Crystal record: In4Al2P3Sb3 (R3)

This crystal was derived from In4Al2P3As3 (R3; itself made from InAs by substitution) by replacing As by Sb.

We optimised the atoms and lattice with plane-wave r2SCAN in VASP, keeping the symmetry. For comparison we relaxed it with PBEsol (VASP) and the machine-learned potential PET-OMAD-S.

Computing times, on virtual CPUs of a shared Intel Xeon server
Method | k-points | One run
r2SCAN (VASP) | 6×6×6 | not given
r2SCAN (GPAW) | 6×6×6 | 14 min on 8 CPUs
PBEsol (VASP) | 6×6×6 | not given
TPSS (VASP) | 6×6×6 | not given
MS0 (VASP) | 6×6×6 | not given
HSE06 (VASP) | 6×6×6 | not given
PET-OMAD-S | n/a | under 1 s on 1 CPU
One run is the wall time to compute the 12-atom cell from scratch, at fixed geometry with those k-points, plus any analysis of its bands, orbitals and charges, which differs between methods. HSE06 (VASP) takes its exact exchange from every second k-point along each axis.

The formation energy's elemental references include orthorhombic P. The density of states is a broadened average over interpolated bands, and can be 20% or more from the value at the Fermi level itself.

data_In4Al2P3Sb3
_symmetry_space_group_name_H-M 'R3'
_symmetry_Int_Tables_number 146
_cell_length_a 7.4
_cell_length_b 7.4
_cell_length_c 21.405
_cell_angle_alpha 90
_cell_angle_beta 90
_cell_angle_gamma 120
loop_
_atom_site_label
_atom_site_fract_x
_atom_site_fract_y
_atom_site_fract_z
Al1 0 0 0.1608
Al2 0 0 0.8236
P1 0.3306 0.3134 0.1284
Sb1 0 0 0.6251
Sb2 0 0 0.287
Sb3 0 0 0.9485
In1 0 0 0.4946
In2 0.3251 0.3277 0.0087

At 0 K, PET-OMAD-S finds no imaginary vibration at the zone centre.

Formation energy (eV/atom): r2SCAN gives −0.256, PBEsol gives −0.107, PET-OMAD-S gives −0.121
Volume per atom (Å³): r2SCAN gives 28.20, PBEsol gives 27.83, PET-OMAD-S gives 27.71
Bulk modulus (GPa): PET-OMAD-S gives 54
Density of states within 0.4 eV of E_F (states/eV per atom): r2SCAN gives 0.07, PBEsol gives 0.12

It has no band gap in r2SCAN. It has none in HSE06 either.